Relaxed structures: Cu3Se2

The amount of Cl in Cu3Se2 was varied, by putting it in place of one Se atom in cells of 20 and 10 atoms. In each cell the atoms and the lattice relaxed.

Cu3Se2 (P-421m), relaxed in PBEsol (VASP):
{"group": "P-42_1m", "cell": {"a": 6.238, "c": 4.333}, "sites": [["Cu", "2b", 0, 0, 0.5], ["Cu", "4e", 0.1457, 0.3543, 0.2657], ["Se", "4e", 0.2326, 0.7326, 0.2295]]}

Cu3Se2 (P-421m), relaxed in MS2 (GPAW):
{"group": "P-42_1m", "cell": {"a": 6.225, "c": 4.368}, "sites": [["Cu", "2a", 0, 0, 0], ["Cu", "4e", 0.146, 0.646, 0.2316], ["Se", "4e", 0.2335, 0.2665, 0.2712]]}

Cu3Se2 (P-421m), relaxed in LDA (SIESTA):
{"group": "P-42_1m", "cell": {"a": 6.197, "c": 4.347}, "sites": [["Cu", "2a", 0, 0, 0], ["Cu", "4e", 0.145, 0.645, 0.229], ["Se", "4e", 0.236, 0.264, 0.2757]]}

Cl substituting for Se in Cu3Se2 (P-421m), 12.5% Cl, relaxed in PBEsol (VASP):
20
Lattice="-6.2781 0.0105 4.3246 0.0105 -6.2781 4.3246 6.2593 -0.0292 4.2974" pbc="T T T"
Se -1.493 -1.681 3.177
Cu 0.88 -2.264 3.388
Cu 3.148 -3.13 4.328
Cu 2.198 -5.353 5.343
Cu -2.209 -0.946 5.343
Cu 4.078 -0.893 5.325
Se -1.641 -4.785 5.498
Se 1.724 -1.42 5.457
Cl -4.633 -1.489 5.571
Se -4.815 -4.626 7.502
Se 1.441 -4.6 7.478
Cu 5.379 -4.054 7.547
Cu 0.866 -2.278 7.483
Se -1.456 -1.703 7.478
Cu -0.934 -4.079 7.677
Cu 3.175 -3.247 8.53
Cu 0.025 -6.274 8.652
Cu 2.262 -5.345 9.65
Se -1.716 -4.861 9.807
Cu -0.092 -6.247 12.854

Cl substituting for Se in Cu3Se2 (P-421m), 12.5% Cl, relaxed in LDA (SIESTA):
20
Lattice="-6.227 0.0181 4.3306 0.0181 -6.227 4.3306 6.2092 -0.0358 4.3045" pbc="T T T"
Se -1.481 -1.636 3.141
Cu 0.89 -2.233 3.368
Cu 3.12 -3.119 4.339
Cu 2.189 -5.34 5.316
Cu -2.217 -0.934 5.316
Cu 4.031 -0.892 5.297
Se -1.603 -4.726 5.53
Se 1.677 -1.445 5.505
Cl -4.616 -1.494 5.558
Se -4.741 -4.586 7.472
Se 1.449 -4.595 7.457
Se -1.473 -1.673 7.457
Cu 5.345 -4.023 7.611
Cu 0.887 -2.236 7.606
Cu -0.907 -4.03 7.711
Cu 6.166 -6.221 8.563
Cu 3.147 -3.202 8.563
Cu 0.022 -6.23 8.67
Cu 2.249 -5.319 9.628
Se -1.674 -4.797 9.854

Cl substituting for Se in Cu3Se2 (P-421m), 25% Cl, relaxed in PBEsol (VASP):
10
Lattice="0.0249 0.0249 -4.232 6.3445 -0.1805 -0.0357 0.1805 -6.3445 0.0357" pbc="T T T"
Cu 4.185 -1.036 -3.266
Cu 2.407 -5.422 -3.23
Se 4.777 -5.011 -3.084
Cl 1.782 -1.481 -2.977
Se 4.942 -1.873 -1.159
Se 1.57 -4.665 -1.124
Cu 5.564 -4.224 -0.996
Cu 0.981 -2.281 -0.887
Cu 6.419 -6.428 -0.102
Cu 3.36 -3.368 -0.102

Cl substituting for Se in Cu3Se2 (P-421m), 25% Cl, relaxed in MS2 (GPAW):
10
Lattice="0.0333 0.0333 -4.2686 6.3628 -0.1953 -0.0482 0.1953 -6.3628 0.0482" pbc="T T T"
Cu 2.426 -5.395 -3.272
Cu 4.247 -1.048 -3.32
Se 4.805 -5.033 -3.115
Cl 1.798 -1.481 -2.97
Se 4.964 -1.896 -1.181
Se 1.579 -4.678 -1.133
Cu 5.578 -4.259 -1
Cu 0.97 -2.309 -0.849
Cu 6.448 -6.45 -0.117
Cu 3.388 -3.389 -0.117

Cl substituting for Se in Cu3Se2 (P-421m), 25% Cl, relaxed in LDA (SIESTA):
10
Lattice="0.0188 0.0188 -4.2794 6.2395 -0.1074 -0.0274 0.1074 -6.2395 0.0274" pbc="T T T"
Cu 2.316 -5.349 -3.305
Cu 4.064 -0.965 -3.332
Se 4.677 -4.843 -3.071
Cl 1.688 -1.486 -3.04
Se 1.535 -4.611 -1.176
Se 4.801 -1.746 -1.204
Cu 5.434 -4.087 -0.953
Cu 0.951 -2.223 -0.928
Cu 6.282 -6.284 -0.054
Cu 3.236 -3.238 -0.054
